Relaxed structures from a DFT study of Li on Hf's site in HfO2 (Pca21)

They can include metastable forms and reference structures, such as a clean host or a free molecule. Learned potentials proposed many of the starting structures, and made any amorphous part.

A periodic cell (Hf31LiO64, charge -3), relaxed in r2SCAN:
96
Lattice="10.4923 0 0 5.2462 -10.0601 0 5.2462 0 -10.1175" pbc="T T T"
Hf 15.917 -3.875 -10.096
Hf 10.648 -3.836 -10.115
Hf 13.313 -1.145 -10.11
Li 10.599 -8.668 -9.877
O 14.507 -9.876 -8.873
O 11.857 -0.213 -8.879
O 19.69 -9.893 -8.842
O 11.905 -5.217 -8.849
O 17.146 -5.234 -8.84
O 9.281 -4.833 -8.85
O 14.533 -4.847 -8.837
O 6.68 -0.254 -8.791
O 16.446 -7.908 -8.301
O 8.566 -7.182 -8.274
O 13.834 -7.221 -8.324
O 5.945 -2.867 -8.295
O 11.204 -2.864 -8.297
O 8.588 -2.197 -8.296
O 13.832 -2.206 -8.301
O 11.226 -7.863 -8.086
Hf 12.885 -8.898 -7.604
Hf 18.221 -8.921 -7.639
Hf 10.321 -6.212 -7.564
Hf 15.571 -6.214 -7.595
Hf 7.687 -3.86 -7.587
Hf 12.951 -3.865 -7.582
Hf 10.299 -1.174 -7.613
Hf 5.079 -1.111 -7.648
O 14.335 -9.883 -6.351
O 11.726 -0.203 -6.371
O 9.096 -9.855 -6.318
O 6.439 -5.22 -6.314
O 11.702 -5.216 -6.305
O 9.063 -4.836 -6.304
O 14.322 -4.848 -6.315
O 6.449 -0.195 -6.295
O 7.183 -7.893 -5.802
O 15.041 -7.206 -5.794
O 7.17 -2.858 -5.774
O 12.42 -2.862 -5.763
O 4.547 -2.173 -5.78
O 9.805 -2.173 -5.786
O 12.456 -7.924 -5.68
O 9.806 -7.177 -5.723
Hf 15.932 -8.904 -5.097
Hf 8.055 -1.171 -5.057
Hf 13.31 -1.167 -5.061
Hf 10.675 -8.88 -5.045
Hf 8.039 -6.221 -5.035
Hf 13.306 -6.214 -5.032
Hf 5.42 -3.852 -5.042
Hf 10.667 -3.847 -5.033
O 11.899 -0.172 -3.857
O 9.297 -9.893 -3.799
O 14.548 -9.862 -3.834
O 6.707 -5.183 -3.793
O 11.924 -5.217 -3.786
O 9.311 -4.852 -3.782
O 14.556 -4.865 -3.781
O 6.678 -0.196 -3.782
O 5.951 -7.87 -3.318
O 8.586 -7.219 -3.256
O 3.325 -2.182 -3.252
O 8.588 -2.201 -3.296
O 11.185 -7.901 -3.22
O 13.812 -7.204 -3.237
O 11.195 -2.856 -3.231
O 5.946 -2.842 -3.245
Hf 7.631 -8.889 -2.472
Hf 12.96 -8.906 -2.514
Hf 10.316 -6.217 -2.518
Hf 12.94 -3.854 -2.506
Hf 7.703 -3.841 -2.517
Hf 5.07 -1.159 -2.518
Hf 10.334 -1.129 -2.48
Hf 5.071 -6.268 -2.438
O 14.211 -10.024 -1.378
O 1.343 -0.339 -1.359
O 9.099 -9.829 -1.265
O 6.436 -5.168 -1.262
O 11.7 -5.232 -1.266
O 9.059 -4.857 -1.263
O 3.827 -4.785 -1.256
O 6.41 -0.174 -1.267
O 7.192 -7.807 -0.821
O 12.407 -7.914 -0.7
O 9.816 -7.175 -0.698
O 4.495 -7.144 -0.736
O 1.931 -2.904 -0.672
O 7.151 -2.833 -0.723
O 9.794 -2.215 -0.713
O 4.524 -2.149 -0.716
Hf 10.644 -8.891 -0.008
Hf 8.009 -6.233 -0.002
Hf 13.341 -6.239 -0.003
Hf 2.728 -1.124 -0.013

A periodic cell (Hf31LiO64, charge -1), relaxed in r2SCAN:
96
Lattice="10.4923 0 0 5.2462 -10.0601 0 5.2462 0 -10.1175" pbc="T T T"
Hf 13.284 -6.107 -10.077
Hf 10.641 -3.838 -10.096
Hf 15.885 -3.812 -10.084
Hf 13.29 -1.128 -10.111
Hf 18.391 -6.144 -10.001
Li 10.621 -9.045 -9.812
O 14.517 -9.868 -8.894
O 11.851 -0.184 -8.888
O 19.686 -9.909 -8.839
O 11.882 -5.211 -8.83
O 17.108 -5.19 -8.798
O 9.241 -4.811 -8.845
O 14.509 -4.842 -8.834
O 6.673 -0.23 -8.807
O 16.466 -7.845 -8.363
O 8.604 -7.198 -8.361
O 13.815 -7.212 -8.342
O 11.191 -2.856 -8.312
O 5.938 -2.849 -8.283
O 8.576 -2.168 -8.297
O 13.821 -2.209 -8.3
O 11.216 -7.876 -8.005
Hf 18.226 -8.919 -7.655
Hf 12.884 -8.887 -7.589
Hf 15.538 -6.216 -7.556
Hf 10.297 -1.166 -7.615
Hf 5.072 -1.107 -7.634
Hf 10.311 -6.209 -7.545
Hf 7.693 -3.812 -7.543
Hf 12.926 -3.842 -7.549
O 14.339 -9.879 -6.362
O 11.732 -0.204 -6.386
O 9.095 -9.849 -6.32
O 6.419 -5.205 -6.3
O 11.682 -5.218 -6.271
O 14.296 -4.851 -6.3
O 9.043 -4.847 -6.293
O 6.456 -0.195 -6.296
O 7.175 -7.878 -5.872
O 15.024 -7.205 -5.794
O 12.398 -2.86 -5.761
O 7.163 -2.848 -5.753
O 4.535 -2.168 -5.793
O 9.793 -2.18 -5.792
O 9.784 -7.176 -5.714
O 12.468 -7.93 -5.633
Hf 10.676 -8.874 -5.053
Hf 15.929 -8.908 -5.132
Hf 5.403 -3.83 -5.054
Hf 8.054 -1.152 -5.058
Hf 13.306 -1.181 -5.085
Hf 8.025 -6.236 -5.039
Hf 13.294 -6.21 -4.992
Hf 10.652 -3.843 -5.006
O 11.892 -0.194 -3.878
O 9.269 -9.883 -3.799
O 14.548 -9.852 -3.844
O 6.677 -5.197 -3.779
O 9.287 -4.853 -3.767
O 14.552 -4.827 -3.768
O 6.658 -0.199 -3.786
O 11.925 -5.225 -3.738
O 6.027 -7.865 -3.425
O 5.949 -2.836 -3.252
O 3.317 -2.189 -3.26
O 8.601 -2.183 -3.292
O 11.189 -7.884 -3.212
O 8.57 -7.225 -3.243
O 13.906 -7.208 -3.179
O 11.21 -2.871 -3.197
Hf 7.646 -8.968 -2.586
Hf 5.2 -6.215 -2.581
Hf 12.96 -8.896 -2.543
Hf 10.285 -6.217 -2.518
Hf 12.949 -3.866 -2.478
Hf 7.697 -3.805 -2.515
Hf 5.063 -1.166 -2.525
Hf 10.322 -1.119 -2.486
O 14.199 -10.003 -1.379
O 1.33 -0.29 -1.36
O 9.057 -9.822 -1.266
O 6.45 -5.121 -1.265
O 6.386 -0.146 -1.269
O 11.636 -5.227 -1.211
O 3.831 -5.101 -1.229
O 9.055 -4.808 -1.24
O 6.942 -7.684 -0.884
O 5.451 -7.483 -0.85
O 4.488 -2.212 -0.765
O 12.495 -7.864 -0.712
O 9.679 -7.215 -0.723
O 1.951 -2.932 -0.656
O 7.144 -2.81 -0.721
O 9.799 -2.168 -0.708
Hf 10.637 -8.883 -0.013
Hf 2.724 -1.121 -0.012

A periodic cell (Hf31LiO64, charge +1), relaxed in r2SCAN:
96
Lattice="10.4923 0 0 5.2462 -10.0601 0 5.2462 0 -10.1175" pbc="T T T"
Hf 15.939 -3.811 -10.114
Hf 13.285 -1.153 -10.107
Hf 18.482 -6.176 -10.01
Hf 13.359 -6.026 -10.015
O 11.461 -7.543 -9.913
O 14.529 -9.859 -8.894
O 11.857 -0.178 -8.897
O 19.678 -9.903 -8.847
O 11.905 -5.153 -8.794
O 17.154 -5.198 -8.828
O 9.272 -4.783 -8.839
O 14.541 -4.847 -8.839
O 6.682 -0.205 -8.827
O 11.218 -7.745 -8.466
O 13.81 -7.228 -8.356
O 16.465 -7.855 -8.35
O 8.585 -7.152 -8.263
O 5.95 -2.85 -8.305
O 11.201 -2.834 -8.338
O 13.826 -2.203 -8.314
O 8.576 -2.144 -8.298
Hf 5.078 -1.109 -7.662
Hf 12.983 -8.96 -7.615
Hf 18.228 -8.914 -7.642
Hf 7.68 -3.788 -7.567
Hf 10.326 -1.17 -7.621
Hf 15.57 -6.228 -7.543
Hf 10.264 -6.057 -7.517
Hf 12.936 -3.807 -7.528
O 14.345 -9.866 -6.357
O 11.731 -0.184 -6.388
O 9.114 -9.848 -6.334
O 6.428 -5.214 -6.311
O 11.659 -5.176 -6.26
O 14.287 -4.874 -6.309
O 9.044 -4.821 -6.297
O 6.465 -0.164 -6.336
O 12.377 -7.846 -5.888
O 7.167 -7.897 -5.784
O 9.789 -7.199 -5.804
O 15.025 -7.222 -5.769
O 7.163 -2.851 -5.758
O 12.395 -2.849 -5.763
O 4.546 -2.188 -5.829
O 9.804 -2.166 -5.798
Hf 10.688 -8.879 -5.074
Hf 15.934 -8.912 -5.09
Hf 5.41 -3.843 -5.064
Hf 8.07 -1.177 -5.059
Hf 13.333 -1.199 -5.12
Hf 8.039 -6.238 -5.043
Hf 13.275 -6.213 -5.026
Hf 10.654 -3.809 -4.976
O 11.917 -0.234 -3.901
O 9.3 -9.91 -3.828
O 14.559 -9.874 -3.831
O 6.67 -5.234 -3.784
O 11.941 -5.217 -3.751
O 9.298 -4.889 -3.775
O 14.562 -4.855 -3.789
O 6.678 -0.196 -3.812
O 11.225 -7.869 -3.281
O 3.346 -2.196 -3.279
O 8.622 -2.214 -3.3
O 6.027 -7.921 -3.217
O 8.58 -7.253 -3.244
O 13.896 -7.228 -3.202
O 5.97 -2.875 -3.245
O 11.22 -2.87 -3.186
Hf 7.745 -9.055 -2.69
Hf 5.162 -6.201 -2.585
Hf 12.967 -8.92 -2.537
Hf 10.317 -6.219 -2.516
Hf 12.973 -3.871 -2.494
Hf 7.728 -3.845 -2.537
Hf 5.093 -1.203 -2.525
Hf 10.344 -1.131 -2.484
O 14.225 -9.998 -1.361
O 1.333 -0.161 -1.363
O 9.078 -9.836 -1.288
O 6.411 -0.16 -1.282
O 6.528 -5.293 -1.243
O 11.691 -5.243 -1.224
O 3.871 -5.006 -1.246
O 9.122 -4.783 -1.245
O 4.522 -2.198 -0.752
O 12.468 -7.861 -0.716
O 9.614 -7.239 -0.743
O 1.958 -2.888 -0.697
O 7.165 -2.871 -0.745
O 9.829 -2.142 -0.695
O 4.938 -7.338 -0.526
Li 5.185 -9.333 -0.084
Hf 10.661 -8.883 -0.018
Hf 5.436 -3.84 -0.001
Hf 2.741 -1.117 -0.018

A periodic cell (Hf31LiO64, charge +1, atomic moments summing to 1.7 μB), relaxed in r2SCAN:
96
Lattice="10.4923 0 0 5.2462 -10.0601 0 5.2462 0 -10.1175" pbc="T T T"
Hf 15.922 -8.927 -10.112
Hf 10.656 -3.834 -10.106
Hf 15.888 -3.837 -10.087
Hf 7.99 -1.12 -10.104
Hf 13.311 -1.147 -10.098
Hf 18.403 -6.175 -10.015
Hf 13.265 -6.118 -10.046
O 10.843 -7.316 -9.544
O 11.879 -0.194 -8.863
O 14.561 -9.886 -8.846
O 19.702 -9.885 -8.809
O 11.868 -5.199 -8.778
O 17.103 -5.194 -8.799
O 14.517 -4.868 -8.817
O 9.215 -4.772 -8.848
O 6.668 -0.06 -8.786
O 16.436 -7.862 -8.329
O 13.688 -7.233 -8.294
O 11.186 -2.869 -8.306
O 5.947 -2.805 -8.309
O 13.825 -2.204 -8.299
O 8.566 -7.153 -8.235
O 8.554 -2.123 -8.25
Hf 18.213 -8.908 -7.608
Hf 7.646 -3.785 -7.567
Hf 10.348 -1.199 -7.577
Hf 5.064 -1.099 -7.611
Hf 13.079 -9.005 -7.528
Hf 15.535 -6.23 -7.533
Hf 10.212 -6.037 -7.522
Hf 12.941 -3.83 -7.527
O 14.372 -9.907 -6.299
O 9.1 -9.847 -6.296
O 6.402 -5.213 -6.304
O 11.651 -5.186 -6.256
O 14.271 -4.881 -6.289
O 9.048 -4.832 -6.328
O 6.476 -0.184 -6.294
O 11.732 -0.188 -6.345
O 12.34 -7.847 -5.92
O 7.148 -7.886 -5.776
O 9.785 -7.213 -5.846
O 14.989 -7.246 -5.762
O 12.404 -2.845 -5.758
O 4.541 -2.179 -5.801
O 9.803 -2.183 -5.76
O 7.163 -2.87 -5.741
Hf 5.4 -3.837 -5.051
Hf 13.316 -1.186 -5.062
Hf 10.67 -8.88 -5.043
Hf 15.946 -8.905 -5.043
Hf 8.042 -6.242 -5.044
Hf 13.251 -6.229 -5.023
Hf 10.677 -3.816 -4.968
Hf 8.058 -1.206 -5.011
O 9.307 -9.913 -3.787
O 14.546 -9.876 -3.803
O 6.67 -5.241 -3.775
O 9.292 -4.867 -3.787
O 14.552 -4.852 -3.79
O 6.674 -0.196 -3.782
O 11.909 -0.205 -3.839
O 11.935 -5.216 -3.733
O 11.253 -7.858 -3.292
O 8.642 -7.267 -3.327
O 3.343 -2.204 -3.254
O 8.601 -2.209 -3.254
O 6 -7.901 -3.213
O 13.887 -7.225 -3.201
O 5.961 -2.881 -3.235
O 11.22 -2.865 -3.179
Hf 7.746 -8.977 -2.574
Hf 5.141 -6.171 -2.61
Hf 12.98 -8.925 -2.518
Hf 10.318 -6.213 -2.533
Hf 12.957 -3.853 -2.46
Hf 7.709 -3.848 -2.504
Hf 5.089 -1.198 -2.506
Hf 10.346 -1.128 -2.472
O 14.277 -9.958 -1.319
O 9.136 -9.894 -1.26
O 1.34 -0.278 -1.315
O 6.454 -0.191 -1.259
O 6.432 -5.254 -1.225
O 11.654 -5.235 -1.212
O 3.824 -5.022 -1.25
O 9.062 -4.839 -1.244
O 7.551 -7.854 -0.831
O 12.46 -7.883 -0.705
O 9.758 -7.22 -0.712
O 7.152 -2.866 -0.709
O 4.495 -2.217 -0.732
O 9.8 -2.172 -0.698
O 1.949 -2.913 -0.642
O 4.684 -7.198 -0.418
Li 5.367 -9.406 -0.015

A periodic cell (Hf31LiO64, charge +3), relaxed in r2SCAN:
96
Lattice="10.4923 0 0 5.2462 -10.0601 0 5.2462 0 -10.1175" pbc="T T T"
Hf 15.949 -8.91 -10.081
O 17.106 -5.253 -8.861
O 12.19 -0.018 -8.881
O 14.651 -9.946 -8.82
O 11.838 -5.268 -8.83
O 9.255 -4.789 -8.848
O 14.468 -4.824 -8.849
O 6.838 -0.4 -8.704
O 9.954 -9.205 -8.46
O 11.275 -2.78 -8.404
O 16.399 -7.866 -8.273
O 13.713 -7.257 -8.344
O 8.533 -7.09 -8.279
O 5.938 -2.929 -8.291
O 8.609 -2.233 -8.307
O 13.906 -2.022 -8.327
O 10.92 -8.215 -8.159
Hf 13.023 -8.99 -7.555
Hf 15.516 -6.189 -7.585
Hf 7.655 -3.906 -7.588
Hf 12.947 -3.823 -7.597
Hf 18.164 -8.742 -7.491
Hf 10.259 -6.112 -7.547
Hf 5.201 -1.246 -7.494
Hf 10.355 -1.215 -7.51
O 9.063 -9.883 -6.375
O 14.303 -9.908 -6.276
O 6.425 -5.236 -6.324
O 11.683 -5.158 -6.33
O 9.075 -4.856 -6.326
O 14.292 -4.832 -6.325
O 11.672 -0.141 -6.322
O 6.466 -0.179 -6.242
O 12.339 -7.828 -5.899
O 9.735 -7.231 -5.819
O 14.969 -7.234 -5.819
O 7.137 -2.849 -5.81
O 12.38 -2.803 -5.844
O 4.542 -2.182 -5.765
O 9.768 -2.192 -5.778
O 7.107 -7.857 -5.726
Hf 13.263 -6.189 -5.068
Hf 13.273 -1.163 -5.064
Hf 10.666 -8.873 -5.036
Hf 15.87 -8.891 -5.016
Hf 8.025 -6.192 -5.028
Hf 5.399 -3.88 -5.042
Hf 10.667 -3.84 -5.016
Hf 8.027 -1.212 -4.994
O 9.273 -9.873 -3.826
O 6.66 -5.22 -3.797
O 11.904 -5.208 -3.797
O 9.284 -4.855 -3.799
O 14.521 -4.865 -3.794
O 6.666 -0.182 -3.754
O 11.895 -0.195 -3.802
O 14.533 -9.888 -3.741
O 5.952 -7.887 -3.252
O 11.219 -7.869 -3.284
O 13.813 -7.254 -3.314
O 8.607 -7.233 -3.275
O 5.966 -2.846 -3.272
O 3.335 -2.186 -3.286
O 11.207 -2.838 -3.241
O 8.59 -2.217 -3.244
Hf 7.677 -8.914 -2.498
Hf 12.977 -8.926 -2.483
Hf 5.049 -6.235 -2.512
Hf 10.332 -6.204 -2.526
Hf 7.698 -3.896 -2.539
Hf 12.943 -3.853 -2.524
Hf 5.072 -1.158 -2.541
Hf 10.336 -1.151 -2.437
O 9.115 -9.837 -1.26
O 6.426 -5.229 -1.268
O 11.7 -5.23 -1.275
O 9.07 -4.875 -1.275
O 3.824 -4.809 -1.266
O 1.326 -0.294 -1.284
O 14.242 -9.97 -1.205
O 6.421 -0.219 -1.24
O 7.189 -7.817 -0.809
O 12.382 -7.846 -0.755
O 4.444 -7.192 -0.794
O 7.139 -2.908 -0.759
O 4.53 -2.193 -0.771
O 9.798 -7.224 -0.707
O 1.915 -2.892 -0.699
O 9.778 -2.223 -0.71
Li 5.413 -8.782 -0.371
Hf 7.987 -1.271 -0.056
Hf 8.001 -6.194 -0.005
Hf 13.289 -6.182 -0.022
Hf 5.383 -3.869 -0.036
Hf 10.657 -3.892 0
Hf 2.81 -1.177 -0.044

A periodic cell (Hf31LiO64, charge -2, atomic moments summing to 0.8 μB), relaxed in r2SCAN:
96
Lattice="10.4923 0 0 5.2462 -10.0601 0 5.2462 0 -10.1175" pbc="T T T"
Hf 13.264 -6.224 -10.101
Hf 18.522 -6.172 -10.076
Hf 15.902 -3.855 -10.087
Hf 10.652 -3.825 -10.105
Hf 13.31 -1.142 -10.109
Li 10.634 -8.817 -9.838
O 14.512 -9.869 -8.879
O 9.289 -4.838 -8.857
O 11.86 -0.206 -8.882
O 19.692 -9.891 -8.845
O 11.913 -5.214 -8.84
O 17.157 -5.223 -8.832
O 14.544 -4.855 -8.832
O 6.675 -0.251 -8.796
O 16.454 -7.89 -8.315
O 8.57 -7.171 -8.281
O 13.834 -7.219 -8.308
O 5.943 -2.866 -8.284
O 11.203 -2.86 -8.298
O 8.59 -2.189 -8.292
O 13.836 -2.206 -8.309
O 11.222 -7.862 -8.08
Hf 12.885 -8.893 -7.6
Hf 18.223 -8.911 -7.642
Hf 15.564 -6.22 -7.572
Hf 12.95 -3.855 -7.572
Hf 7.693 -3.838 -7.568
Hf 10.304 -1.167 -7.611
Hf 5.078 -1.109 -7.643
Hf 10.322 -6.21 -7.55
O 14.342 -9.874 -6.352
O 11.731 -0.2 -6.37
O 9.098 -9.845 -6.32
O 6.438 -5.208 -6.31
O 11.702 -5.217 -6.29
O 9.063 -4.83 -6.301
O 14.315 -4.843 -6.312
O 6.454 -0.191 -6.297
O 7.179 -7.882 -5.811
O 15.039 -7.193 -5.77
O 12.416 -2.856 -5.76
O 7.17 -2.85 -5.768
O 4.542 -2.162 -5.783
O 9.803 -2.168 -5.784
O 12.457 -7.919 -5.668
O 9.803 -7.174 -5.716
Hf 15.936 -8.9 -5.103
Hf 5.415 -3.829 -5.059
Hf 8.059 -1.159 -5.061
Hf 13.304 -1.16 -5.062
Hf 10.673 -8.88 -5.043
Hf 8.042 -6.221 -5.037
Hf 13.292 -6.203 -5.029
Hf 10.665 -3.839 -5.024
O 11.895 -0.161 -3.852
O 9.291 -9.888 -3.797
O 14.54 -9.851 -3.836
O 6.681 -5.198 -3.78
O 11.922 -5.214 -3.767
O 9.298 -4.846 -3.778
O 14.552 -4.842 -3.791
O 6.669 -0.201 -3.787
O 5.958 -7.857 -3.325
O 3.319 -2.179 -3.251
O 8.585 -2.197 -3.293
O 11.191 -7.894 -3.213
O 8.58 -7.215 -3.248
O 13.834 -7.187 -3.197
O 11.194 -2.855 -3.22
O 5.943 -2.845 -3.246
Hf 5.103 -6.203 -2.551
Hf 7.625 -8.886 -2.474
Hf 12.961 -8.907 -2.535
Hf 10.304 -6.215 -2.516
Hf 7.699 -3.828 -2.514
Hf 12.933 -3.843 -2.493
Hf 5.063 -1.16 -2.52
Hf 10.329 -1.123 -2.483
O 14.21 -10.018 -1.379
O 1.338 -0.336 -1.354
O 9.092 -9.824 -1.262
O 3.818 -4.863 -1.258
O 9.04 -4.855 -1.254
O 6.411 -0.151 -1.272
O 6.4 -5.192 -1.248
O 11.677 -5.225 -1.244
O 7.154 -7.799 -0.798
O 4.549 -7.28 -0.757
O 12.494 -7.881 -0.703
O 9.815 -7.189 -0.698
O 1.937 -2.91 -0.661
O 7.149 -2.836 -0.726
O 4.52 -2.162 -0.729
O 9.793 -2.204 -0.714
Hf 10.647 -8.895 -0.001
Hf 2.733 -1.124 -0.015

A periodic cell (Hf31LiO64, atomic moments summing to 0.9 μB), relaxed in r2SCAN:
96
Lattice="10.4923 0 0 5.2462 -10.0601 0 5.2462 0 -10.1175" pbc="T T T"
Hf 13.32 -6.086 -10.053
Hf 10.647 -3.838 -10.083
Hf 15.89 -3.806 -10.083
Hf 13.291 -1.128 -10.108
Hf 18.368 -6.146 -9.997
Li 10.604 -9.004 -9.67
O 14.51 -9.865 -8.889
O 11.848 -0.185 -8.884
O 19.668 -9.913 -8.823
O 11.881 -5.215 -8.826
O 17.097 -5.187 -8.792
O 9.236 -4.815 -8.849
O 14.508 -4.846 -8.835
O 6.662 -0.231 -8.813
O 16.471 -7.841 -8.358
O 8.612 -7.208 -8.375
O 13.821 -7.21 -8.334
O 5.936 -2.85 -8.281
O 11.188 -2.859 -8.309
O 8.574 -2.165 -8.293
O 13.82 -2.21 -8.303
O 11.21 -7.876 -8.05
Hf 12.887 -8.891 -7.595
Hf 18.219 -8.919 -7.643
Hf 10.296 -1.166 -7.614
Hf 5.07 -1.114 -7.629
Hf 10.312 -6.201 -7.545
Hf 15.547 -6.219 -7.541
Hf 7.695 -3.809 -7.547
Hf 12.923 -3.836 -7.541
O 14.341 -9.872 -6.356
O 11.724 -0.201 -6.383
O 9.093 -9.845 -6.312
O 6.427 -5.203 -6.298
O 11.681 -5.216 -6.269
O 14.297 -4.851 -6.305
O 9.048 -4.845 -6.3
O 6.459 -0.191 -6.302
O 7.153 -7.874 -5.834
O 15.026 -7.2 -5.772
O 12.393 -2.86 -5.759
O 7.162 -2.845 -5.753
O 4.531 -2.164 -5.794
O 9.79 -2.176 -5.787
O 12.451 -7.918 -5.658
O 9.773 -7.185 -5.728
Hf 10.676 -8.876 -5.058
Hf 15.907 -8.921 -5.138
Hf 5.405 -3.82 -5.069
Hf 8.052 -1.151 -5.058
Hf 13.303 -1.188 -5.088
Hf 8.032 -6.225 -5.049
Hf 13.279 -6.206 -5.009
Hf 10.648 -3.837 -5.005
O 11.894 -0.183 -3.883
O 9.273 -9.891 -3.794
O 14.549 -9.85 -3.833
O 6.66 -5.205 -3.781
O 9.281 -4.859 -3.769
O 14.538 -4.809 -3.781
O 6.656 -0.198 -3.786
O 11.922 -5.226 -3.736
O 6.01 -7.868 -3.35
O 5.953 -2.849 -3.252
O 3.317 -2.186 -3.256
O 8.599 -2.186 -3.285
O 11.186 -7.878 -3.219
O 8.548 -7.235 -3.244
O 13.917 -7.211 -3.182
O 11.21 -2.87 -3.195
Hf 7.695 -9.009 -2.602
Hf 5.168 -6.141 -2.619
Hf 12.954 -8.898 -2.539
Hf 10.286 -6.214 -2.514
Hf 12.935 -3.856 -2.478
Hf 7.701 -3.804 -2.51
Hf 5.073 -1.18 -2.518
Hf 10.32 -1.119 -2.475
O 14.218 -9.98 -1.366
O 1.358 -0.305 -1.375
O 9.074 -9.827 -1.262
O 6.448 -5.17 -1.253
O 6.396 -0.15 -1.268
O 11.633 -5.228 -1.212
O 3.838 -5.133 -1.234
O 9.062 -4.802 -1.238
O 5.522 -7.56 -0.862
O 6.939 -7.761 -0.81
O 4.489 -2.224 -0.765
O 12.49 -7.863 -0.719
O 9.672 -7.219 -0.722
O 1.951 -2.939 -0.651
O 7.143 -2.825 -0.721
O 9.799 -2.159 -0.705
Hf 10.638 -8.887 -0.003
Hf 2.727 -1.127 -0.006

A periodic cell (Hf31LiO64, charge +2, atomic moments summing to 0.9 μB), relaxed in r2SCAN:
96
Lattice="10.4923 0 0 5.2462 -10.0601 0 5.2462 0 -10.1175" pbc="T T T"
Hf 13.281 -1.152 -10.116
Hf 18.458 -6.175 -10.01
Hf 13.368 -6.022 -10.02
O 11.424 -7.556 -9.93
O 14.534 -9.865 -8.89
O 11.862 -0.182 -8.891
O 19.681 -9.907 -8.842
O 11.891 -5.172 -8.796
O 17.138 -5.2 -8.826
O 9.261 -4.78 -8.839
O 14.53 -4.84 -8.838
O 6.698 -0.22 -8.813
O 11.194 -7.78 -8.508
O 16.463 -7.855 -8.35
O 13.801 -7.229 -8.361
O 8.582 -7.155 -8.273
O 5.947 -2.848 -8.301
O 11.196 -2.833 -8.34
O 8.577 -2.152 -8.305
O 13.826 -2.209 -8.315
Hf 12.997 -8.96 -7.605
Hf 18.226 -8.912 -7.637
Hf 7.671 -3.807 -7.563
Hf 10.335 -1.159 -7.612
Hf 5.077 -1.105 -7.645
Hf 15.564 -6.231 -7.541
Hf 10.256 -6.058 -7.513
Hf 12.928 -3.827 -7.523
O 14.346 -9.871 -6.354
O 11.731 -0.184 -6.379
O 9.112 -9.85 -6.331
O 6.427 -5.216 -6.312
O 11.656 -5.176 -6.263
O 14.284 -4.877 -6.308
O 9.046 -4.826 -6.301
O 6.469 -0.165 -6.333
O 12.368 -7.84 -5.901
O 7.163 -7.897 -5.782
O 9.783 -7.204 -5.813
O 15.019 -7.227 -5.771
O 7.161 -2.851 -5.763
O 12.392 -2.848 -5.768
O 4.544 -2.187 -5.827
O 9.801 -2.169 -5.797
Hf 10.687 -8.878 -5.074
Hf 15.934 -8.91 -5.086
Hf 5.407 -3.844 -5.067
Hf 8.067 -1.179 -5.057
Hf 13.33 -1.198 -5.115
Hf 8.037 -6.24 -5.046
Hf 13.268 -6.215 -5.029
Hf 10.655 -3.813 -4.979
O 11.914 -0.237 -3.886
O 9.3 -9.91 -3.827
O 14.557 -9.873 -3.829
O 6.666 -5.237 -3.788
O 11.939 -5.218 -3.751
O 9.294 -4.887 -3.775
O 14.558 -4.85 -3.788
O 6.678 -0.198 -3.808
O 11.226 -7.867 -3.287
O 8.581 -7.255 -3.25
O 3.347 -2.203 -3.279
O 8.628 -2.213 -3.291
O 6.029 -7.918 -3.213
O 13.901 -7.231 -3.211
O 5.976 -2.874 -3.247
O 11.221 -2.867 -3.186
Hf 7.755 -9.054 -2.688
Hf 5.157 -6.191 -2.596
Hf 12.965 -8.919 -2.537
Hf 10.32 -6.217 -2.517
Hf 7.727 -3.856 -2.537
Hf 12.973 -3.88 -2.492
Hf 5.096 -1.199 -2.527
Hf 10.346 -1.124 -2.486
O 14.233 -9.985 -1.356
O 9.086 -9.84 -1.29
O 1.335 -0.151 -1.348
O 6.418 -0.166 -1.278
O 6.532 -5.304 -1.246
O 11.69 -5.241 -1.226
O 3.875 -5.026 -1.243
O 9.126 -4.779 -1.246
O 4.523 -2.209 -0.756
O 12.46 -7.86 -0.723
O 9.608 -7.242 -0.747
O 1.956 -2.887 -0.694
O 7.168 -2.879 -0.738
O 9.831 -2.135 -0.692
O 4.932 -7.351 -0.529
Li 5.179 -9.405 -0.102
Hf 10.664 -8.882 -0.015
Hf 5.434 -3.851 -0.007
Hf 10.69 -3.811 0
Hf 2.753 -1.122 -0.027
